Relaxed structures: MgPt2Ni

In MgPt2Ni, the spins of the Ni atoms were started parallel, alternating in sign from one plane of Ni to the next, or absent. The atoms, the lattice and the sizes of the moments relaxed in each state.

MgPt2Ni (P4/mmm), spins ferromagnetic, relaxed in r2SCAN:
{"group": "P4/mmm", "cell": {"a": 3.935, "c": 3.649}, "sites": [["Mg", "1a", 0, 0, 0], ["Ni", "1c", 0.5, 0.5, 0], ["Pt", "2e", 0, 0.5, 0.5]]}

MgPt2Ni (P4/mmm), spins alternating (001) planes, relaxed in PBEsol:
{"group": "P4/mmm", "cell": {"a": 3.895, "c": 3.662}, "sites": [["Mg", "1a", 0, 0, 0], ["Ni", "1c", 0.5, 0.5, 0], ["Pt", "2e", 0, 0.5, 0.5]]}

MgPt2Ni (P4/mmm), spins alternating (001) planes, relaxed in r2SCAN (doubtful):
{"group": "P4/mmm", "cell": {"a": 3.938, "c": 3.646}, "sites": [["Mg", "1a", 0, 0, 0], ["Ni", "1c", 0.5, 0.5, 0], ["Pt", "2e", 0, 0.5, 0.5]]}

MgPt2Ni (P4/mmm), spins alternating (100) planes, relaxed in PBEsol:
{"group": "P4/mmm", "cell": {"a": 3.895, "c": 3.662}, "sites": [["Mg", "1a", 0, 0, 0], ["Ni", "1c", 0.5, 0.5, 0], ["Pt", "2e", 0, 0.5, 0.5]]}

MgPt2Ni (started in P4/mmm), spins alternating (100) planes, relaxed in r2SCAN (doubtful):
{"group": "Pmmm", "cell": {"a": 3.62, "b": 3.946, "c": 3.96}, "sites": [["Mg", "1a", 0, 0, 0], ["Ni", "1g", 0, 0.5, 0.5], ["Pt", "1d", 0.5, 0, 0.5], ["Pt", "1f", 0.5, 0.5, 0]]}

MgPt2Ni (P4/mmm), no spin, relaxed in PBEsol:
{"group": "P4/mmm", "cell": {"a": 3.896, "c": 3.65}, "sites": [["Mg", "1a", 0, 0, 0], ["Ni", "1c", 0.5, 0.5, 0], ["Pt", "2e", 0, 0.5, 0.5]]}

MgPt2Ni (P4/mmm), no spin, relaxed in r2SCAN:
{"group": "P4/mmm", "cell": {"a": 3.926, "c": 3.636}, "sites": [["Mg", "1a", 0, 0, 0], ["Ni", "1c", 0.5, 0.5, 0], ["Pt", "2e", 0, 0.5, 0.5]]}
